Relaxed structures: Ba3MgO

In Ba3MgO, every Ba atom was replaced by Ca or Sr. Each began in the structure of Ba3MgO, and the atoms and the lattice relaxed within its symmetry.

Ba3MgO (Pm-3m), relaxed in MS0 (VASP):
{"group": "Pm-3m", "cell": {"a": 5.596}, "sites": [["Ba", "3c", 0, 0.5, 0.5], ["Mg", "1a", 0, 0, 0], ["O", "1b", 0.5, 0.5, 0.5]]}

Ba3MgO (Pm-3m), relaxed in r2SCAN+D3(BJ) (GPAW):
{"group": "Pm-3m", "cell": {"a": 5.589}, "sites": [["Ba", "3c", 0, 0.5, 0.5], ["Mg", "1a", 0, 0, 0], ["O", "1b", 0.5, 0.5, 0.5]]}

Ba3MgO (Pm-3m), relaxed in BLYP (SIESTA):
{"group": "Pm-3m", "cell": {"a": 5.677}, "sites": [["Ba", "3c", 0, 0.5, 0.5], ["Mg", "1a", 0, 0, 0], ["O", "1b", 0.5, 0.5, 0.5]]}

Ca3MgO (Pm-3m), relaxed in MS0 (VASP):
{"group": "Pm-3m", "cell": {"a": 4.991}, "sites": [["Ca", "3c", 0, 0.5, 0.5], ["Mg", "1a", 0, 0, 0], ["O", "1b", 0.5, 0.5, 0.5]]}

Ca3MgO (Pm-3m), relaxed in r2SCAN+D3(BJ) (GPAW):
{"group": "Pm-3m", "cell": {"a": 4.939}, "sites": [["Ca", "3c", 0, 0.5, 0.5], ["Mg", "1a", 0, 0, 0], ["O", "1b", 0.5, 0.5, 0.5]]}

Ca3MgO (Pm-3m), relaxed in BLYP (SIESTA):
{"group": "Pm-3m", "cell": {"a": 5.003}, "sites": [["Ca", "3c", 0, 0.5, 0.5], ["Mg", "1a", 0, 0, 0], ["O", "1b", 0.5, 0.5, 0.5]]}

Sr3MgO (Pm-3m), relaxed in MS0 (VASP):
{"group": "Pm-3m", "cell": {"a": 5.335}, "sites": [["Mg", "1a", 0, 0, 0], ["O", "1b", 0.5, 0.5, 0.5], ["Sr", "3c", 0, 0.5, 0.5]]}

Sr3MgO (Pm-3m), relaxed in r2SCAN+D3(BJ) (GPAW):
{"group": "Pm-3m", "cell": {"a": 5.284}, "sites": [["Mg", "1a", 0, 0, 0], ["O", "1b", 0.5, 0.5, 0.5], ["Sr", "3c", 0, 0.5, 0.5]]}

Sr3MgO (Pm-3m), relaxed in BLYP (SIESTA):
{"group": "Pm-3m", "cell": {"a": 5.355}, "sites": [["Mg", "1a", 0, 0, 0], ["O", "1b", 0.5, 0.5, 0.5], ["Sr", "3c", 0, 0.5, 0.5]]}

Ca3MgO (Pm-3m), held on the lattice of Ba3MgO, relaxed in r2SCAN (our DFT code):
{"group": "Pm-3m", "cell": {"a": 5.594}, "sites": [["Ca", "3c", 0, 0.5, 0.5], ["Mg", "1a", 0, 0, 0], ["O", "1b", 0.5, 0.5, 0.5]]}

Ca3MgO (Pm-3m), held on the lattice of Ba3MgO, relaxed in MS0 (VASP):
{"group": "Pm-3m", "cell": {"a": 5.596}, "sites": [["Ca", "3c", 0, 0.5, 0.5], ["Mg", "1a", 0, 0, 0], ["O", "1b", 0.5, 0.5, 0.5]]}

Ca3MgO (Pm-3m), held on the lattice of Ba3MgO, relaxed in r2SCAN+D3(BJ) (GPAW):
{"group": "Pm-3m", "cell": {"a": 5.589}, "sites": [["Ca", "3c", 0, 0.5, 0.5], ["Mg", "1a", 0, 0, 0], ["O", "1b", 0.5, 0.5, 0.5]]}

Ca3MgO (Pm-3m), held on the lattice of Ba3MgO, relaxed in BLYP (SIESTA):
{"group": "Pm-3m", "cell": {"a": 5.677}, "sites": [["Ca", "3c", 0, 0.5, 0.5], ["Mg", "1a", 0, 0, 0], ["O", "1b", 0.5, 0.5, 0.5]]}
